Relaxed structures: Al5PAs4

One point defect at a time was put into Al5PAs4: Al vacancy (site 3 of 5); As interstitial. The perfect cell has 30 atoms. Its lattice was held, and the atoms relaxed.

Al5PAs4 (P1), relaxed in PBE (GPAW):
30
Lattice="-6.0356 3.4847 0.0007 -6.0353 -3.4841 0.0003 2.0104 1.1622 16.4276" pbc="T T T"
Al -8.048 0 0.001
Al -4.024 0 0.001
Al -0.001 0 0
As -8.047 0.001 2.482
As -4.023 0.001 2.482
As 0.001 0.001 2.482
Al -6.035 -1.161 3.325
Al -2.011 -1.161 3.325
Al -4.023 2.324 3.325
As -6.036 -1.161 5.806
As -2.013 -1.161 5.805
As -4.025 2.323 5.806
Al -4.025 -2.323 6.651
Al -6.036 1.162 6.652
Al -2.013 1.162 6.651
P -4.024 -2.322 9.041
P -6.036 1.162 9.042
P -2.013 1.162 9.041
Al -8.048 0.001 9.779
Al -4.024 0.001 9.779
Al -0.001 0 9.778
As -8.048 0.001 12.261
As -4.024 0.001 12.261
As -0.001 0.001 12.261
Al -6.036 -1.161 13.104
Al -2.013 -1.161 13.104
Al -4.025 2.324 13.104
As -6.037 -1.161 15.585
As -2.014 -1.161 15.585
As -4.026 2.324 15.585

A neutral Al vacancy (site 3 of 5) in Al5PAs4 (P1), 30-atom cell, spin-polarized, relaxed in PBE (GPAW):
29
Lattice="-6.0356 3.4847 0.0007 -6.0353 -3.4841 0.0003 2.0104 1.1622 16.4276" pbc="T T T"
As -8.041 0.004 2.481
As -4.022 -0.005 2.476
As -0.004 0.004 2.476
Al -6.031 -1.162 3.343
Al -2.011 -1.157 3.343
Al -4.024 2.323 3.33
As -6.03 -1.158 5.835
As -8.042 2.326 5.835
As -4.017 2.327 5.821
Al -10.042 1.156 6.722
Al -6.039 1.16 6.724
Al -2.009 1.179 6.72
P -4.111 -2.273 9.079
P -2.013 1.061 9.078
P -5.964 1.203 9.079
Al -4.032 0.006 9.8
Al -6.035 3.475 9.8
As -8.054 -0.001 12.089
As -4.028 0 12.284
As -0.004 -0.001 12.284
Al -6.076 -1.14 13.038
Al -8.052 2.28 13.039
Al -3.992 2.343 13.044
As -6.051 -1.151 15.558
As -8.048 2.308 15.559
As -4.013 2.331 15.561
Al -4.03 -2.319 16.405
Al -6.033 1.165 16.408
Al -2.013 1.157 16.405

A neutral As interstitial in Al5PAs4 (P1), 30-atom cell, spin-polarized, relaxed in PBE (GPAW):
31
Lattice="-6.0356 3.4847 0.0007 -6.0353 -3.4841 0.0003 2.0104 1.1622 16.4276" pbc="T T T"
Al -6.051 -3.466 0.002
As -8.031 0.037 2.451
As -4 0.065 2.452
As 0.049 0.057 2.452
Al -1.963 -1.104 3.213
Al -6.008 -1.103 3.274
Al -3.998 2.372 3.326
As -5.989 -1.095 5.742
As -1.914 -1.09 5.653
As -3.985 2.381 5.815
Al -3.927 -2.213 6.484
Al -6.014 1.209 6.624
Al -1.947 1.198 6.556
As -3.364 -1.76 8.826
P -1.924 1.178 8.928
P -6.103 0.976 8.997
P -4.341 3.336 9.647
Al -3.981 0.44 9.818
Al -7.972 -0.143 9.871
Al -6.586 3.094 9.925
As -8.081 0.035 12.332
As -4.061 0.037 12.261
As -0.129 -0.005 12.351
Al -6.078 -1.129 13.104
Al -4.085 2.348 13.096
Al -2.101 -1.141 13.196
As -6.039 -1.142 15.575
As -2.045 -1.133 15.641
As -4.052 2.357 15.573
Al -6.049 1.181 16.409
Al -2.033 1.212 16.409
